Relaxed structures from a DFT study of Pt on Mg's site in MgO (Fm-3m)

They can include metastable forms and reference structures, such as a clean host or a free molecule. Learned potentials proposed many of the starting structures, and made any amorphous part.

A periodic cell (Mg38O39Pt, net moment 2 μB), relaxed in DD-RSH-CAM:
78
Lattice="-6.306 4.204 6.306 -6.306 -6.306 4.204 6.306 4.204 6.306" pbc="T T T"
O -2.093 -2.09 2.103
Mg -2.11 0.009 2.12
O 0.006 0.008 2.228
Pt -6.3 -6.3 4.21
Mg -4.184 -4.186 4.208
O -4.189 -2.087 4.205
Mg -2.097 -2.09 4.209
Mg -4.197 0.007 4.216
O -2.105 0.011 4.218
Mg 0.006 0.013 4.244
O -4.201 2.114 4.216
Mg -2.092 2.108 4.215
O 0.006 2.118 4.218
Mg 2.104 2.108 4.215
Mg -6.3 -4.187 6.322
O -4.201 -4.203 6.306
O -6.3 -2.091 6.315
Mg -4.197 -2.097 6.306
O -2.105 -2.101 6.304
Mg -6.3 -0.028 6.319
O -4.189 -0.002 6.317
Mg -2.097 0.001 6.313
O 0.006 0.01 6.308
O -6.3 1.988 6.313
Mg -4.184 2.097 6.315
O -2.086 2.098 6.317
Mg 0.006 2.105 6.313
O 2.097 2.098 6.317
O -8.392 -2.1 8.404
Mg -6.3 -2.097 8.411
O -4.209 -2.1 8.404
Mg -2.11 -2.098 8.403
Mg -8.397 0.001 8.414
O -6.3 -0.002 8.424
Mg -4.202 0.001 8.414
O -2.093 0 8.419
Mg 0.006 0.016 8.403
Mg -6.3 2.098 8.425
O -4.201 2.114 8.409
Mg -2.092 2.113 8.414
O 0.006 2.117 8.404
Mg 2.104 2.113 8.414
Mg -4.184 4.213 8.426
O -2.086 4.215 8.424
Mg 0.006 4.212 8.417
O 2.097 4.215 8.424
O -10.382 -2.096 10.516
Mg -8.365 -2.096 10.516
O -6.3 -2.096 10.516
Mg -4.234 -2.096 10.516
O -2.218 -2.096 10.516
O -8.392 0.016 10.511
Mg -6.3 0.01 10.515
O -4.209 0.016 10.511
Mg -2.11 0.018 10.514
O 0.006 0.126 10.515
O -6.3 2.105 10.52
Mg -4.197 2.114 10.515
O -2.105 2.117 10.511
Mg 0.006 2.142 10.509
O -4.189 4.215 10.525
Mg -2.097 4.211 10.522
O 0.006 4.206 10.513
O -2.093 6.317 10.522
Mg 0.006 6.302 10.506
Mg -8.397 0.006 12.613
O -6.3 -0.004 12.61
Mg -4.202 0.006 12.613
O -2.093 0.001 12.612
Mg -6.3 2.102 12.584
O -4.189 2.103 12.61
Mg -2.097 2.107 12.612
Mg -4.197 4.205 12.619
O -2.105 4.202 12.623
Mg -2.11 6.301 12.621
O -6.3 2.107 14.6
Mg -4.184 2.106 14.709
O -4.201 4.204 14.725

A periodic cell (Mg38O39Pt, charge -1, net moment 1 μB), relaxed in DD-RSH-CAM:
78
Lattice="-6.306 4.204 6.306 -6.306 -6.306 4.204 6.306 4.204 6.306" pbc="T T T"
O -2.116 -2.093 2.087
Mg -2.133 0.001 2.056
O -0.008 -0.001 2.245
Mg -4.188 -4.249 4.197
O -4.199 -2.099 4.197
Mg -2.114 -2.091 4.194
Mg -4.21 0.004 4.213
O -2.125 0.001 4.206
Mg -0.008 0.001 4.227
O -4.207 2.111 4.21
Mg -2.098 2.093 4.201
O -0.008 2.105 4.202
Mg 2.082 2.093 4.201
Mg -6.314 -4.224 6.285
O -4.206 -4.217 6.291
O -6.314 -2.102 6.293
Mg -4.21 -2.11 6.288
O -2.125 -2.107 6.295
Mg -6.314 -0.027 6.304
O -4.199 -0.007 6.305
Mg -2.114 -0.015 6.307
O -0.008 -0.009 6.298
O -6.314 1.957 6.302
Mg -4.189 2.144 6.304
O -2.065 2.061 6.309
Mg -0.008 2.068 6.307
O 2.049 2.061 6.309
O -8.37 -2.111 8.364
Mg -6.314 -2.11 8.371
O -4.257 -2.111 8.364
Mg -2.133 -2.106 8.445
Mg -8.404 -0.003 8.396
O -6.314 -0.003 8.408
Mg -4.224 -0.003 8.396
O -2.116 -0.013 8.414
Mg -0.008 -0.021 8.419
Mg -6.314 2.119 8.388
O -4.206 2.111 8.393
Mg -2.098 2.101 8.411
O -0.008 2.102 8.399
Mg 2.082 2.101 8.411
Mg -4.189 4.205 8.362
O -2.064 4.209 8.443
Mg -0.008 4.208 8.437
O 2.049 4.209 8.443
O -10.179 -2.104 10.505
Mg -8.3 -2.104 10.506
O -6.314 -2.104 10.506
Mg -4.328 -2.104 10.506
O -2.449 -2.104 10.506
Pt -0.007 -2.104 10.506
O -8.37 0.037 10.499
Mg -6.314 0.031 10.5
O -4.257 0.037 10.498
Mg -2.133 -0.045 10.503
O -0.008 0.141 10.505
O -6.314 2.108 10.509
Mg -4.208 2.113 10.5
O -2.123 2.105 10.503
Mg -0.008 2.126 10.503
O -4.197 4.205 10.512
Mg -2.112 4.208 10.519
O -0.008 4.2 10.514
O -2.115 6.315 10.516
Mg -0.008 6.323 10.523
Mg -8.405 0.005 12.606
O -6.314 -0.006 12.606
Mg -4.224 0.005 12.606
O -2.116 -0.013 12.597
Mg -6.314 2.098 12.58
O -4.197 2.097 12.601
Mg -2.112 2.094 12.594
Mg -4.208 4.189 12.613
O -2.123 4.197 12.611
Mg -2.133 6.347 12.61
O -6.314 2.1 14.562
O -4.206 4.191 14.72
Mg -4.189 2.098 14.751

A periodic cell (Mg38O39Pt, charge -2), relaxed in DD-RSH-CAM:
78
Lattice="-6.306 4.204 6.306 -6.306 -6.306 4.204 6.306 4.204 6.306" pbc="T T T"
Mg -2.051 -0.01 2.048
O -2.144 -2.094 2.122
O -0.057 0.053 2.356
O -4.123 2.02 4.138
Mg -4.255 -4.109 4.2
O -4.206 -2.075 4.2
Mg -2.097 -2.089 4.19
Mg -4.191 -0.02 4.177
Mg -2.071 2.08 4.172
O -0.004 2.135 4.239
Mg 2.078 2.107 4.189
O -2.117 -0.013 4.25
Mg 0.003 0.011 4.259
Mg -6.306 -4.259 6.247
O -4.222 -4.175 6.324
O -6.314 -2.096 6.318
Mg -4.206 -2.107 6.32
O -2.132 -2.115 6.27
Mg -6.361 -0.07 6.319
Mg -2.053 -0.071 6.323
O -4.195 -0.045 6.32
O 0.005 0.012 6.281
O -6.664 1.81 6.306
Mg -4 1.899 6.312
O -2.057 2.081 6.319
Mg 0.001 2.091 6.317
O 2.061 2.087 6.301
Pt -5.654 3.544 6.306
O -0.003 4.207 6.31
O -8.392 -2.119 8.396
Mg -6.312 -2.114 8.398
O -4.229 -2.101 8.401
Mg -8.423 0.003 8.407
O -6.305 -0.023 8.424
Mg -4.197 -0.031 8.446
O -2.092 -0.021 8.409
Mg -6.307 2.129 8.388
Mg -2.076 2.091 8.447
O -0.007 2.118 8.393
Mg 2.078 2.108 8.403
Mg -4.233 4.202 8.39
O -2.085 4.202 8.427
Mg -0.006 4.21 8.423
O 2.077 4.184 8.409
Mg -2.052 -2.12 8.457
Mg 0.004 -0.07 8.458
O -4.123 2.019 8.472
Mg -8.34 -2.057 10.51
Mg -4.246 -2.094 10.513
O -2.286 -2.102 10.507
O -10.22 -1.762 10.512
Mg -2.041 -0.07 10.508
Mg -6.299 0.017 10.502
O -4.222 -0.006 10.523
O -8.338 0.068 10.503
O -0.009 0.171 10.503
O -6.286 2.093 10.515
Mg -4.179 2.086 10.509
O -2.104 2.112 10.518
Mg -0.021 2.131 10.51
O -4.192 4.204 10.522
Mg -2.118 4.216 10.527
O -0.002 4.186 10.505
O -2.146 6.308 10.482
Mg -0.007 6.328 10.53
Mg -6.303 2.071 12.548
Mg -8.422 0.005 12.6
O -6.306 -0.033 12.6
Mg -4.195 -0.028 12.602
O -2.093 -0.011 12.592
O -4.198 2.068 12.595
Mg -2.12 2.076 12.607
O -2.18 4.125 12.622
Mg -4.218 4.174 12.619
Mg -2.214 6.347 12.612
O -6.362 2.139 14.452
Mg -4.231 2.084 14.733
O -4.22 4.229 14.692

A periodic cell (Mg38O39Pt, charge -3, net moment 1 μB), relaxed in DD-RSH-CAM:
78
Lattice="-6.306 4.204 6.306 -6.306 -6.306 4.204 6.306 4.204 6.306" pbc="T T T"
Pt 0.007 0.01 0.484
O -2.117 -2.116 2.099
Mg -2.061 0.002 2.06
O -0.005 -0.005 2.582
Mg -4.282 -4.291 4.176
O -4.174 -2.067 4.183
Mg -2.107 -2.091 4.191
Mg -4.198 0.014 4.211
O -4.195 2.095 4.176
Mg -2.095 2.101 4.21
Mg 2.098 2.101 4.21
O -2.144 0.01 4.263
O 0.002 2.145 4.262
Mg 0.001 0.014 4.383
O -6.307 1.764 6.195
Mg -6.305 -4.25 6.255
O -4.186 -4.196 6.3
O -6.305 -2.11 6.287
Mg -4.197 -2.12 6.274
O -2.12 -2.114 6.283
Mg -6.305 -0.098 6.302
O -4.188 -0.04 6.31
Mg -2.134 -0.004 6.321
O 0.001 0.006 6.333
O -2.064 2.071 6.31
Mg 0.001 2.094 6.324
O 2.067 2.072 6.309
Mg -4.283 2.184 6.293
O -8.343 -2.11 8.34
O -4.266 -2.11 8.341
O 0.001 2.17 8.342
Mg -6.305 -2.114 8.369
Mg -2.063 -2.114 8.428
Mg 0.001 -0.065 8.428
Mg -8.404 -0.012 8.398
O -6.305 -0.014 8.421
Mg -4.206 -0.012 8.398
O -2.112 -0.004 8.383
O -4.187 2.088 8.406
Mg -2.096 2.104 8.4
Mg 2.098 2.104 8.4
Mg -6.305 2.15 8.361
Mg -4.242 4.207 8.368
O -2.088 4.214 8.416
Mg 0.001 4.222 8.411
O 2.09 4.214 8.415
O -10.164 -2.107 10.383
O -2.441 -2.108 10.386
O -0.001 0.334 10.37
Mg -8.306 -2.102 10.485
O -6.304 -2.085 10.5
Mg -4.301 -2.102 10.485
Mg -2.023 -0.085 10.481
O -8.366 0.03 10.495
Mg -6.305 0.028 10.492
O -4.243 0.029 10.495
Mg -4.197 2.112 10.497
O -2.131 2.137 10.49
Mg 0.001 2.19 10.455
Mg -2.106 4.219 10.517
O 0.001 4.174 10.454
O -2.109 6.3 10.482
Mg 0.001 6.343 10.541
O -6.304 2.07 10.558
O -4.162 4.214 10.567
Mg -8.409 -0.003 12.587
O -6.305 -0.034 12.585
Mg -4.2 -0.003 12.588
O -2.117 0.006 12.604
Mg -6.306 2.068 12.564
O -4.184 2.09 12.589
Mg -2.108 2.083 12.581
Mg -4.17 4.2 12.627
O -2.117 4.163 12.615
Mg -2.023 6.386 12.598
O -6.306 2.081 14.471
Mg -4.241 2.089 14.734
O -4.192 4.2 14.69

A periodic cell (Mg38O39Pt, charge -4), relaxed in DD-RSH-CAM:
78
Lattice="-6.306 4.204 6.306 -6.306 -6.306 4.204 6.306 4.204 6.306" pbc="T T T"
Mg -2.004 0.009 1.988
O -2.114 -2.108 2.084
O -0.095 -0.081 2.595
Mg -4.28 -4.284 4.187
Mg -2.102 -2.077 4.177
O -4.17 -2.048 4.18
Mg -4.18 0.027 4.212
O -4.211 2.095 4.195
Mg -2.093 2.1 4.226
Mg 2.089 2.096 4.208
O -2.157 0.016 4.3
O 0.01 2.134 4.258
Pt -6.084 -6.084 4.443
Mg -0.011 0.014 4.39
Mg -6.304 -4.283 6.224
O -6.379 1.762 6.241
O -3.727 4.111 6.194
O 3.859 4.127 6.218
O -4.165 -4.171 6.333
O -6.297 -2.086 6.299
Mg -4.197 -2.115 6.277
O -2.142 -2.115 6.26
Mg -6.314 -0.093 6.329
O -4.2 -0.027 6.322
Mg -2.128 -0.012 6.338
O 0.009 -0.014 6.345
O -2.014 2.037 6.326
O 2.056 2.05 6.312
Mg 0.013 2.068 6.339
Mg -4.306 2.196 6.313
Mg -1.926 4.19 6.291
O -8.315 -2.117 8.335
Mg -6.306 2.216 8.299
O 0.013 2.215 8.343
Mg -4.276 4.213 8.334
Mg -6.294 -2.126 8.359
O -4.257 -2.108 8.357
Mg -2.074 -2.139 8.44
Mg -8.4 -0.024 8.403
O -6.301 -0.029 8.425
Mg -4.209 -0.008 8.404
O -2.118 -0.025 8.4
O -4.189 2.083 8.41
Mg -2.082 2.112 8.407
Mg 2.092 2.112 8.406
O -2.065 4.225 8.43
Mg 0.011 4.237 8.413
O 2.089 4.222 8.421
Mg -0.001 -0.143 8.493
O -0.088 0.475 10.375
O -6.278 -2.087 10.49
Mg -4.299 -2.105 10.498
Mg -2.004 -0.109 10.491
O -8.361 0.036 10.487
Mg -6.297 0.033 10.475
O -4.226 0.021 10.494
Mg -4.203 2.115 10.491
O -2.163 2.188 10.492
Mg -0.007 2.272 10.46
Mg -2.135 4.224 10.51
O 0.003 4.217 10.469
O -2.127 6.284 10.493
O -6.3 2.051 10.562
O -4.186 4.218 10.562
Mg -0.02 6.334 10.562
Mg -6.313 2.047 12.527
O -6.305 -0.054 12.552
Mg -8.41 -0.002 12.584
Mg -4.202 -0.003 12.596
O -2.125 0.004 12.612
O -4.188 2.079 12.589
Mg -2.112 2.079 12.584
Mg -4.189 4.176 12.638
O -2.14 4.155 12.62
Mg -2.066 6.344 12.6
O -6.379 2.003 14.383
O -4.189 4.2 14.698
Mg -4.298 2.081 14.798
